Relaxed structures: PbGe2Br6

One point defect at a time was put into PbGe2Br6: Ge vacancy; Br vacancy (site 1 of 3); Li interstitial. The perfect cell has 36 atoms. Its lattice was held, and the atoms relaxed.

PbGe2Br6 (R-3m), relaxed in r2SCAN+rVV10:
{"group": "R-3m", "cell": {"a": 4.101, "c": 57.354}, "sites": [["Br", "6c", 0, 0, 0.0857], ["Br", "6c", 0, 0, 0.1933], ["Br", "6c", 0, 0, 0.301], ["Ge", "6c", 0, 0, 0.4462], ["Pb", "3a", 0, 0, 0]]}

PbGe2Br6 (R-3m), relaxed in rVV10:
{"group": "R-3m", "cell": {"a": 4.171, "c": 56.686}, "sites": [["Br", "6c", 0, 0, 0.0849], ["Br", "6c", 0, 0, 0.1925], ["Br", "6c", 0, 0, 0.3003], ["Ge", "6c", 0, 0, 0.4462], ["Pb", "3a", 0, 0, 0]]}

A neutral Ge vacancy in PbGe2Br6 (R-3m), 36-atom cell, spin-polarized, relaxed in r2SCAN+rVV10 (doubtful: the cells may differ in a second way, such as a distortion that only some of them made, so their differences needn't come from the stated change):
{"group": "R3m", "cell": {"a": 8.202, "c": 57.354}, "sites": [["Br", "3a", 0, 0, 0.198], ["Br", "3a", 0, 0, 0.307], ["Br", "3a", 0, 0, 0.4142], ["Br", "3a", 0, 0, 0.586], ["Br", "3a", 0, 0, 0.6932], ["Br", "3a", 0, 0, 0.8006], ["Br", "9b", 0.0001, 0.5, 0.1982], ["Br", "9b", 0.0003, 0.5001, 0.8], ["Br", "9b", 0.0213, 0.5107, 0.4118], ["Br", "9b", 0.1766, 0.3532, 0.6418], ["Br", "9b", 0.1775, 0.3551, 0.0292], ["Br", "9b", 0.1777, 0.3554, 0.9193], ["Ge", "3a", 0, 0, 0.951], ["Ge", "9b", 0.0002, 0.5001, 0.0538], ["Ge", "9b", 0.0114, 0.5057, 0.9457], ["Pb", "3a", 0, 0, 0.4991], ["Pb", "9b", 0.0001, 0.5, 0.4992]]}

A neutral Ge vacancy in PbGe2Br6 (R-3m), 36-atom cell, spin-polarized, relaxed in rVV10:
{"group": "R3m", "cell": {"a": 8.343, "c": 56.686}, "sites": [["Br", "3a", 0, 0, 0.0849], ["Br", "3a", 0, 0, 0.1922], ["Br", "3a", 0, 0, 0.3005], ["Br", "3a", 0, 0, 0.6995], ["Br", "3a", 0, 0, 0.8079], ["Br", "3a", 0, 0, 0.9144], ["Br", "9b", 0.0043, 0.5021, 0.9144], ["Br", "9b", 0.0059, 0.503, 0.1913], ["Br", "9b", 0.0161, 0.5081, 0.8053], ["Br", "9b", 0.168, 0.3359, 0.6344], ["Br", "9b", 0.1682, 0.3363, 0.0341], ["Br", "9b", 0.1755, 0.3511, 0.4207], ["Ge", "3a", 0, 0, 0.5519], ["Ge", "9b", 0.1667, 0.3334, 0.7797], ["Ge", "9b", 0.1682, 0.3364, 0.8866], ["Pb", "3a", 0, 0, 0.0016], ["Pb", "9b", 0.0008, 0.5004, 0.0005]]}

A neutral Br vacancy (site 1 of 3) in PbGe2Br6 (R-3m), 36-atom cell, spin-polarized, relaxed in r2SCAN+rVV10 (doubtful: the cells may differ in a second way, such as a distortion that only some of them made, so their differences needn't come from the stated change):
{"group": "R3m", "cell": {"a": 8.202, "c": 57.354}, "sites": [["Br", "3a", 0, 0, 0.0849], ["Br", "3a", 0, 0, 0.1986], ["Br", "3a", 0, 0, 0.2991], ["Br", "3a", 0, 0, 0.697], ["Br", "3a", 0, 0, 0.8057], ["Br", "9b", 0.1708, 0.3415, 0.0322], ["Br", "9b", 0.1713, 0.3427, 0.6343], ["Br", "9b", 0.1761, 0.3521, 0.1406], ["Br", "9b", 0.1774, 0.3548, 0.4183], ["Br", "9b", 0.179, 0.3581, 0.2484], ["Br", "9b", 0.1815, 0.363, 0.5258], ["Ge", "3a", 0, 0, 0.4497], ["Ge", "3a", 0, 0, 0.5584], ["Ge", "9b", 0.0102, 0.5051, 0.4446], ["Ge", "9b", 0.0432, 0.5216, 0.5538], ["Pb", "3a", 0, 0, 0.0018], ["Pb", "9b", 0.0024, 0.5012, 0.9986]]}

A neutral Br vacancy (site 1 of 3) in PbGe2Br6 (R-3m), 36-atom cell, spin-polarized, relaxed in rVV10:
{"group": "R3m", "cell": {"a": 8.343, "c": 56.686}, "sites": [["Br", "3a", 0, 0, 0.2008], ["Br", "3a", 0, 0, 0.3028], ["Br", "3a", 0, 0, 0.4155], ["Br", "3a", 0, 0, 0.6933], ["Br", "3a", 0, 0, 0.8012], ["Br", "9b", 0.0063, 0.5032, 0.8007], ["Br", "9b", 0.0079, 0.5039, 0.2001], ["Br", "9b", 0.0174, 0.5087, 0.5848], ["Br", "9b", 0.0206, 0.5103, 0.308], ["Br", "9b", 0.1684, 0.3368, 0.7484], ["Br", "9b", 0.1684, 0.3369, 0.0254], ["Ge", "3a", 0, 0, 0.0536], ["Ge", "3a", 0, 0, 0.9433], ["Ge", "9b", 0.0017, 0.5008, 0.0539], ["Ge", "9b", 0.1809, 0.3618, 0.2796], ["Pb", "3a", 0, 0, 0.4991], ["Pb", "9b", 0.1668, 0.3336, 0.8344]]}

A neutral Li interstitial in PbGe2Br6 (R-3m), 36-atom cell, spin-polarized, relaxed in r2SCAN+rVV10 (doubtful: the cells may differ in a second way, such as a distortion that only some of them made, so their differences needn't come from the stated change):
{"group": "R3m", "cell": {"a": 8.202, "c": 57.354}, "sites": [["Br", "3a", 0, 0, 0.0866], ["Br", "3a", 0, 0, 0.1938], ["Br", "3a", 0, 0, 0.3013], ["Br", "3a", 0, 0, 0.699], ["Br", "3a", 0, 0, 0.8073], ["Br", "3a", 0, 0, 0.9143], ["Br", "9b", 0.0174, 0.5087, 0.1927], ["Br", "9b", 0.019, 0.5095, 0.9143], ["Br", "9b", 0.0225, 0.5113, 0.8077], ["Br", "9b", 0.0266, 0.5133, 0.0865], ["Br", "9b", 0.1669, 0.3339, 0.6325], ["Br", "9b", 0.1709, 0.3418, 0.0329], ["Ge", "3a", 0, 0, 0.4478], ["Ge", "3a", 0, 0, 0.5507], ["Ge", "9b", 0.1705, 0.3409, 0.888], ["Ge", "9b", 0.1719, 0.3438, 0.7814], ["Li", "3a", 0, 0, 0.39], ["Pb", "3a", 0, 0, 0.997], ["Pb", "9b", 0.1685, 0.3371, 0.3323]]}

A neutral Li interstitial in PbGe2Br6 (R-3m), 36-atom cell, spin-polarized, relaxed in rVV10:
{"group": "R3m", "cell": {"a": 8.343, "c": 56.686}, "sites": [["Br", "3a", 0, 0, 0.0852], ["Br", "3a", 0, 0, 0.1929], ["Br", "3a", 0, 0, 0.3012], ["Br", "3a", 0, 0, 0.7003], ["Br", "3a", 0, 0, 0.8073], ["Br", "3a", 0, 0, 0.9149], ["Br", "9b", 0.0043, 0.5022, 0.701], ["Br", "9b", 0.0094, 0.5047, 0.2999], ["Br", "9b", 0.1667, 0.3334, 0.4184], ["Br", "9b", 0.1667, 0.3334, 0.1409], ["Br", "9b", 0.1705, 0.341, 0.5247], ["Br", "9b", 0.1715, 0.3429, 0.2478], ["Ge", "3a", 0, 0, 0.4464], ["Ge", "3a", 0, 0, 0.5489], ["Ge", "9b", 0.0046, 0.5023, 0.5531], ["Ge", "9b", 0.1667, 0.3335, 0.7797], ["Li", "3a", 0, 0, 0.6079], ["Pb", "3a", 0, 0, 0.0017], ["Pb", "9b", 0.0022, 0.5011, 0.0014]]}
